Computed properties of Sr4CuPd3 (Pm)

Sr4CuPd3 was built from SrCu (R-3m) by replacing 75% of the Cu by Pd in an ordered pattern.

Method
Structure relaxed by PBEsol in the program Quantum ESPRESSO. Also run on that structure: r2SCAN (VASP). Relaxed separately: the machine-learned potential PET-MAD-S 1.6.

Computing times, on virtual CPUs of a shared Intel Xeon server
Method | k-points | One run
PBEsol (Quantum ESPRESSO) | 10×6×5 | 5.3 min on 16 CPUs
r2SCAN (VASP) | 10×6×5 | not given
PET-MAD-S 1.6 | n/a | under 1 s on 1 CPU
One run is the wall time to compute the 8-atom cell from scratch, at fixed geometry with those k-points, plus any analysis of its bands, orbitals and charges, which differs between methods.

The density of states is a broadened average over interpolated bands, and can be 20% or more from the value at the Fermi level itself.

Structure
The crystal is monoclinic (Pm). Its primitive cell in JSON:
{"lattice_angstrom": [[-2.194, -3.8002, 0.0], [6.6182, -3.821, -0.0022], [-2.2081, 1.2748, 7.5759]], "species": ["Pd", "Pd", "Pd", "Cu", "Sr", "Sr", "Sr", "Sr"], "fractional": [[0.0, 0.3492, 0.9994], [0.5, 0.8175, 0.9988], [0.5, 0.1618, 0.0011], [0.0, 0.6709, 0.0006], [0.0, 0.0867, 0.248], [0.5, 0.5804, 0.252], [0.0, 0.9214, 0.7515], [0.5, 0.4121, 0.7485]]}

Properties
Property | PBEsol | PET-MAD-S 1.6 | r2SCAN
Formation energy (eV/atom) | −0.383 | −0.454 | n/a
Volume per atom (Å³) | 31.75 | 33.05 | n/a
Bulk modulus (GPa) | n/a | 32 | n/a
Density of states within 0.4 eV of E_F (states/eV per atom) | 0.61 | n/a | 0.56

It has no band gap in PBEsol.

Stability
At 0 K, PET-MAD-S 1.6 finds no imaginary vibration in a supercell of 16 atoms. Its PBEsol energy of mixing from SrCu and SrPd in the R-3m structure is −39 meV/atom.